Relaxed structures from a DFT study of Ge on Al's site in AlAs (F-43m)

They can include metastable forms, forms that only their symmetry keeps from distorting, and reference structures, such as a clean host or a free molecule. Many lattices were held, and may come from another functional.

A supercell with the defect (31 Al, 32 As and 1 Ge atoms, charge +1), relaxed in r2SCAN:
64
Lattice="0 11.3537 0 -11.3537 0 0 0 0 11.3537" pbc="T T T"
Al -5.676 0 0
Ge 0 0.001 0
Al -2.85 2.85 0.029
Al -5.676 5.677 0
Al 0 5.677 0
Al -8.504 8.504 0.029
As -9.933 1.421 1.422
As -4.267 1.42 1.421
As -7.102 4.252 1.421
As -1.421 4.266 1.421
As -9.934 7.087 1.421
As -4.253 7.101 1.421
As -7.088 9.933 1.421
As -1.422 9.932 1.422
Al -2.849 0.03 2.849
Al -5.679 2.843 2.842
Al -0.029 2.85 2.85
Al -8.511 5.675 2.842
Al -2.842 5.68 2.842
Al -11.324 8.504 2.849
Al -5.674 8.511 2.842
Al -8.503 11.324 2.85
As -7.102 1.42 4.253
As -1.421 1.42 4.267
As -9.933 4.252 4.253
As -4.259 4.259 4.259
As -7.095 7.095 4.259
As -1.421 7.101 4.253
As -9.934 9.933 4.267
As -4.253 9.933 4.253
Al -5.676 0 5.676
Al 0 0 5.677
Al -8.511 2.843 5.674
Al -2.842 2.843 5.679
Al -5.677 5.677 5.676
Al 0.001 5.677 5.677
Al -8.511 8.512 5.679
Al -2.842 8.511 5.674
As -9.934 1.42 7.088
As -4.253 1.42 7.102
As -7.095 4.258 7.095
As -1.421 4.252 7.102
As -9.933 7.101 7.102
As -4.259 7.095 7.095
As -7.102 9.933 7.102
As -1.421 9.933 7.088
Al -8.503 0.03 8.504
Al -5.674 2.843 8.511
Al -11.324 2.85 8.503
Al -8.511 5.68 8.511
Al -2.842 5.675 8.511
Al -5.679 8.511 8.511
Al -0.029 8.504 8.504
Al -2.85 11.324 8.503
As -7.088 1.42 9.934
As -1.422 1.421 9.932
As -9.934 4.266 9.934
As -4.253 4.252 9.933
As -7.102 7.101 9.934
As -1.421 7.087 9.934
As -9.933 9.932 9.933
As -4.267 9.933 9.934
Al -8.503 2.85 11.324
Al -2.849 8.504 11.324

A supercell with the defect (107 Al, 108 As and 1 Ge atoms, charge +1), relaxed in r2SCAN:
216
Lattice="0 17.0306 0 -17.0306 0 0 0 0 17.0306" pbc="T T T"
Al -11.341 0 0
Al -5.689 0 0
Al -8.515 2.841 0
Al -2.85 2.851 0.031
Al -5.675 5.675 0.002
Al 0 5.689 0
Al -14.19 8.516 0
Al -8.515 8.515 -0.001
Al -2.841 8.515 0
Al 0 11.341 0
Al -11.356 11.356 0.002
Al -14.18 14.18 0.031
Al -8.515 14.19 0
Ge -0.002 17.029 0.002
As -15.609 1.421 1.419
As -9.932 1.42 1.42
As -4.27 1.42 1.421
As -12.781 4.25 1.421
As -7.097 4.259 1.419
As -1.421 4.27 1.421
As -15.611 7.099 1.42
As -9.937 7.093 1.419
As -4.259 7.097 1.419
As -12.772 9.933 1.419
As -7.094 9.936 1.419
As -1.42 9.931 1.42
As -15.61 12.761 1.421
As -9.934 12.772 1.419
As -4.251 12.78 1.423
As -12.761 15.61 1.421
As -7.099 15.61 1.42
As -1.423 15.607 1.423
Al -8.515 0 2.84
Al -11.35 2.837 2.837
Al -5.686 2.846 2.846
Al -14.193 5.68 2.837
Al -8.516 5.678 2.839
Al -2.846 5.686 2.846
Al -11.352 8.514 2.839
Al -5.678 8.516 2.839
Al 0 8.515 2.841
Al -14.184 11.345 2.846
Al -2.838 11.35 2.838
Al -8.515 11.352 2.839
Al -11.345 14.185 2.846
Al -5.681 14.193 2.838
Al -2.852 0.031 2.852
Al -0.031 2.851 2.85
Al -17 14.179 2.852
Al -14.18 16.999 2.85
As -12.781 1.421 4.25
As -15.609 4.25 4.25
As -7.098 1.418 4.259
As -1.421 1.42 4.27
As -9.936 4.257 4.257
As -4.26 4.26 4.26
As -12.774 7.095 4.257
As -7.097 7.096 4.258
As -1.419 7.097 4.259
As -15.612 9.933 4.259
As -9.934 9.933 4.258
As -4.258 9.935 4.258
As -12.771 12.771 4.26
As -7.096 12.773 4.258
As -1.423 12.78 4.251
As -15.61 15.61 4.27
As -9.934 15.612 4.259
As -4.251 15.608 4.251
Al -5.675 0.002 5.675
Al 0 0 5.689
Al -14.193 2.838 5.679
Al -8.516 2.839 5.678
Al -2.846 2.846 5.686
Al -11.353 5.677 5.677
Al -5.68 5.68 5.68
Al -0.002 5.675 5.675
Al -14.191 8.514 5.678
Al -8.515 8.515 5.678
Al -2.839 8.516 5.678
Al -17.029 11.355 5.675
Al -11.351 11.351 5.68
Al -5.678 11.353 5.678
Al -14.184 14.185 5.686
Al -8.515 14.191 5.678
Al -2.838 14.193 5.681
Al -11.356 17.029 5.675
As -15.611 1.42 7.099
As -9.937 1.418 7.093
As -4.259 1.418 7.097
As -12.774 4.257 7.095
As -7.097 4.257 7.097
As -1.419 4.259 7.097
As -15.613 7.093 7.093
As -9.935 7.096 7.096
As -4.258 7.096 7.097
As -12.774 9.934 7.097
As -7.096 9.934 7.096
As -1.419 9.936 7.094
As -15.612 12.772 7.098
As -9.934 12.773 7.097
As -4.258 12.773 7.096
As -12.772 15.612 7.097
As -7.094 15.612 7.094
As -1.42 15.61 7.099
Al -14.19 0 8.515
Al -8.515 0.001 8.515
Al -2.84 0 8.515
Al -11.352 2.84 8.513
Al -5.678 2.839 8.516
Al 0 2.841 8.515
Al -14.191 5.679 8.513
Al -8.515 5.678 8.515
Al -2.839 5.678 8.516
Al -11.353 8.516 8.515
Al -5.678 8.515 8.515
Al 0.001 8.515 8.515
Al -14.191 11.352 8.516
Al -8.515 11.353 8.515
Al -2.839 11.352 8.515
Al -11.352 14.192 8.516
Al -5.678 14.191 8.515
Al 0 14.19 8.515
As -12.771 1.419 9.933
As -7.093 1.418 9.937
As -1.42 1.42 9.932
As -15.612 4.259 9.933
As -9.934 4.257 9.934
As -4.257 4.257 9.936
As -12.773 7.097 9.934
As -7.096 7.096 9.935
As -1.419 7.093 9.937
As -15.613 9.937 9.937
As -9.935 9.935 9.935
As -4.258 9.933 9.934
As -12.774 12.774 9.936
As -7.097 12.773 9.934
As -1.419 12.772 9.934
As -15.611 15.611 9.932
As -9.937 15.612 9.937
As -4.259 15.612 9.934
Al 0 0 11.341
Al -14.183 2.847 11.344
Al -11.35 5.681 11.35
Al -2.846 14.185 11.345
Al -11.356 0.003 11.356
Al -8.513 2.84 11.352
Al -2.837 2.837 11.35
Al -17.028 5.675 11.355
Al -5.677 5.677 11.353
Al -14.191 8.517 11.352
Al -8.515 8.516 11.353
Al -2.839 8.514 11.352
Al -11.353 11.354 11.353
Al -5.68 11.351 11.351
Al -0.002 11.356 11.356
Al -14.193 14.193 11.35
Al -8.516 14.192 11.352
Al -5.675 17.029 11.356
As -15.609 1.421 12.76
As -9.933 1.419 12.771
As -4.25 1.421 12.781
As -1.421 4.25 12.781
As -12.77 4.26 12.77
As -7.095 4.257 12.774
As -15.612 7.098 12.771
As -9.934 7.097 12.773
As -4.257 7.095 12.774
As -12.774 9.936 12.774
As -7.097 9.934 12.774
As -1.419 9.933 12.772
As -15.609 12.781 12.781
As -9.936 12.774 12.774
As -4.26 12.771 12.771
As -12.781 15.609 12.781
As -7.097 15.612 12.772
As -1.421 15.61 12.761
Al -14.179 0.033 14.179
Al -8.515 0 14.19
Al -11.344 2.847 14.183
Al -5.679 2.838 14.193
Al -16.998 2.852 14.179
Al -14.183 5.687 14.183
Al -8.513 5.679 14.191
Al -2.837 5.68 14.193
Al -11.352 8.517 14.191
Al -5.678 8.514 14.191
Al 0 8.516 14.19
Al -2.846 11.345 14.184
Al -14.193 11.351 14.193
Al -8.516 11.352 14.191
Al -11.35 14.193 14.193
Al -5.686 14.185 14.184
Al -0.031 14.18 14.18
Al -2.85 16.999 14.18
As -12.76 1.421 15.609
As -7.099 1.42 15.611
As -1.419 1.421 15.609
As -4.25 4.25 15.609
As -15.609 4.271 15.609
As -9.933 4.259 15.612
As -12.771 7.098 15.612
As -7.093 7.093 15.613
As -1.42 7.099 15.611
As -15.611 9.932 15.611
As -9.937 9.937 15.613
As -4.259 9.933 15.612
As -12.781 12.781 15.609
As -7.098 12.772 15.612
As -1.421 12.761 15.61
As -15.609 15.611 15.609
As -9.932 15.611 15.611
As -4.27 15.61 15.61
Al -14.179 2.852 16.998
Al -11.355 5.675 17.028
Al -5.675 11.355 17.029
Al -2.852 14.179 17

A supercell with the defect (31 Al, 32 As and 1 Ge atoms, charge +1), relaxed in HSE06 with r2SCAN's correction to the forces for the k-mesh:
64
Lattice="0 11.3524 0 -11.3524 0 0 0 0 11.3524" pbc="T T T"
Al -5.676 0 0
Al -2.849 2.85 0.029
Al -5.675 5.677 0
Al 0 5.676 0
Al -8.503 8.504 0.029
As -9.935 1.418 1.42
As -4.267 1.42 1.421
As -7.101 4.251 1.421
As -1.421 4.266 1.421
As -9.933 7.086 1.421
As -4.252 7.101 1.421
As -7.087 9.932 1.421
As -1.417 9.935 1.417
Al -2.848 0.03 2.848
Al -5.678 2.843 2.842
Al -0.029 2.85 2.849
Al -8.509 5.674 2.842
Al -2.842 5.679 2.842
Al -11.323 8.504 2.848
Al -5.673 8.511 2.842
Al -8.503 11.323 2.849
As -7.101 1.42 4.253
As -1.421 1.42 4.267
As -9.932 4.251 4.252
As -4.259 4.258 4.259
As -7.094 7.094 4.259
As -1.42 7.101 4.252
As -9.933 9.932 4.267
As -4.252 9.932 4.252
Al -5.675 0 5.676
Al 0 0 5.676
Al -8.51 2.842 5.674
Al -2.842 2.843 5.678
Al -5.676 5.677 5.676
Al 0 5.677 5.676
Al -8.509 8.51 5.678
Al -2.842 8.51 5.673
As -9.933 1.42 7.087
As -4.252 1.42 7.101
As -7.095 4.258 7.095
As -1.421 4.251 7.101
As -9.932 7.1 7.101
As -4.259 7.094 7.094
As -7.101 9.932 7.101
As -1.421 9.931 7.087
Al -8.503 0.029 8.503
Al -11.323 2.849 8.503
Al -5.674 2.843 8.51
Al -8.51 5.679 8.51
Al -2.842 5.674 8.509
Al -5.678 8.51 8.509
Al -0.029 8.504 8.503
Al -2.849 11.323 8.503
As -7.087 1.42 9.933
As -1.42 1.418 9.935
As -9.933 4.265 9.933
As -4.253 4.251 9.932
As -7.101 7.1 9.933
As -1.421 7.086 9.932
As -9.935 9.933 9.935
As -4.267 9.931 9.933
Al -8.503 2.849 11.323
Al -2.848 8.504 11.323
Ge -11.351 0.002 11.351

A supercell with the defect (31 Al, 32 As and 1 Ge atoms, charge +1), relaxed in PBEsol with r2SCAN's correction to the forces for the k-mesh:
64
Lattice="0 11.3638 0 -11.3638 0 0 0 0 11.3638" pbc="T T T"
Al -5.682 0 0
Ge 0 0.001 0
Al -2.852 2.853 0.029
Al -5.681 5.682 -0.001
Al 0 5.682 0
Al -8.511 8.512 0.029
As -9.939 1.426 1.426
As -4.272 1.421 1.422
As -7.108 4.256 1.423
As -1.423 4.27 1.423
As -9.943 7.092 1.422
As -4.257 7.107 1.423
As -7.093 9.941 1.422
As -1.426 9.938 1.426
Al -5.683 2.846 2.845
Al -8.518 5.68 2.845
Al -2.845 5.684 2.845
Al -5.68 8.519 2.845
Al -2.852 0.03 2.852
Al -0.029 2.853 2.852
Al -11.334 8.512 2.852
Al -8.511 11.335 2.852
As -7.108 1.422 4.257
As -1.422 1.421 4.272
As -9.942 4.256 4.257
As -4.263 4.262 4.263
As -7.102 7.101 4.263
As -1.423 7.106 4.257
As -9.943 9.942 4.272
As -4.257 9.941 4.257
Al -5.681 0.001 5.682
Al 0 0 5.682
Al -8.518 2.846 5.679
Al -2.845 2.846 5.683
Al -5.681 5.682 5.681
Al 0.001 5.682 5.682
Al -8.518 8.519 5.684
Al -2.845 8.519 5.679
As -9.942 1.422 7.093
As -4.257 1.422 7.108
As -7.102 4.262 7.101
As -1.423 4.256 7.108
As -9.942 7.107 7.108
As -4.263 7.101 7.102
As -7.108 9.941 7.108
As -1.422 9.941 7.093
Al -8.511 0.03 8.511
Al -5.679 2.846 8.518
Al -11.333 2.853 8.511
Al -8.518 5.685 8.518
Al -2.845 5.68 8.518
Al -5.683 8.519 8.518
Al -0.029 8.512 8.511
Al -2.852 11.335 8.511
As -7.093 1.422 9.942
As -1.426 1.426 9.938
As -9.942 4.271 9.942
As -4.257 4.256 9.942
As -7.108 7.107 9.942
As -1.422 7.092 9.943
As -9.939 9.939 9.939
As -4.272 9.941 9.943
Al -8.511 2.853 11.333
Al -2.852 8.512 11.334
